Relaxed structures: In2GaTe3

In In2GaTe3, every Te atom was replaced by S or Se. Each began in the structure of In2GaTe3, and the atoms and the lattice relaxed within its symmetry.

In2GaSe3 (Immm), relaxed in PBE (Quantum ESPRESSO):
{"group": "Immm", "cell": {"a": 4.057, "b": 5.937, "c": 12.273}, "sites": [["Ga", "2a", 0, 0, 0], ["In", "4i", 0, 0, 0.3326], ["Se", "2d", 0, 0.5, 0], ["Se", "4j", 0, 0.5, 0.3313]]}

In2GaSe3 (Immm), held on the lattice of In2GaTe3, relaxed in r2SCAN (VASP):
{"group": "Immm", "cell": {"a": 4.309, "b": 6.201, "c": 12.906}, "sites": [["Ga", "2a", 0, 0, 0], ["In", "4i", 0, 0, 0.334], ["Se", "2d", 0, 0.5, 0], ["Se", "4j", 0, 0.5, 0.3139]]}

In2GaSe3 (Immm), held on the lattice of In2GaTe3, relaxed in PBE (Quantum ESPRESSO):
{"group": "Immm", "cell": {"a": 4.352, "b": 6.212, "c": 13.003}, "sites": [["Ga", "2a", 0, 0, 0], ["In", "4i", 0, 0, 0.3333], ["Se", "2d", 0, 0.5, 0], ["Se", "4j", 0, 0.5, 0.3171]]}
